Computed properties of NiCuAg3 (Cm)

NiCuAg3 was built from NiCu4 (I4/m) by replacing 75% of the Cu by Ag in an ordered pattern.

Method
r2SCAN: meta-GGA DFT (our DFT code), gave the structure
PBEsol: plane-wave DFT (our DFT code), relaxed for itself
PET-OMat-S: machine-learned potential, relaxed for itself
LDA: plane-wave DFT (VASP), at the r2SCAN geometry

Computing times, on virtual CPUs of a shared AMD EPYC server
Method | k-points | One run
r2SCAN (our DFT code) | 11×11×11 | 3.7 min on 1 CPU
PBEsol (our DFT code) | 11×11×11 | 2.4 min on 1 CPU
LDA (VASP) | 11×11×11 | not given
SCAN (VASP) | 11×11×11 | not given
PET-OMat-S | n/a | under 1 s on 1 CPU
One run is the wall time to compute the 5-atom cell from scratch, at fixed geometry with those k-points, plus any analysis of its bands, orbitals and charges, which differs between methods.

The properties listed below are for a state with no moment on Ni. The density of states is a broadened average over interpolated bands, and can be 20% or more from the value at the Fermi level itself.

Structure
The crystal is monoclinic (Cm). Its primitive cell in JSON:
{"lattice_angstrom": [[-3.1087, 3.0265, -1.9364], [3.1087, -3.0265, -1.9364], [-3.1375, -3.0552, 1.9364]], "species": ["Ni", "Ag", "Ag", "Ag", "Cu"], "fractional": [[0.0055, 0.9972, 0.0027], [0.2024, 0.3902, 0.5925], [0.6, 0.2097, 0.8097], [0.3995, 0.7994, 0.1989], [0.7926, 0.6036, 0.3962]]}

Stability
At 0 K, r2SCAN finds no imaginary vibration at the zone centre. In r2SCAN it is unstable against its elements.

Properties
Property | r2SCAN | PBEsol | PET-OMat-S | LDA
Formation energy (eV/atom) | 0.200 | 0.163 | 0.151 | n/a
Volume per atom (Å³) | 14.71 | 14.33 | 15.15 | n/a
Bulk modulus (GPa) | n/a | 143 | 107 | n/a
Density of states within 0.4 eV of E_F (states/eV per atom) | 0.53 | 0.57 | n/a | 0.59
Shear modulus (GPa) | n/a | 35 | 19 | n/a
Debye temperature from elasticity (K) | n/a | 255 | 189 | n/a

It has no band gap in r2SCAN.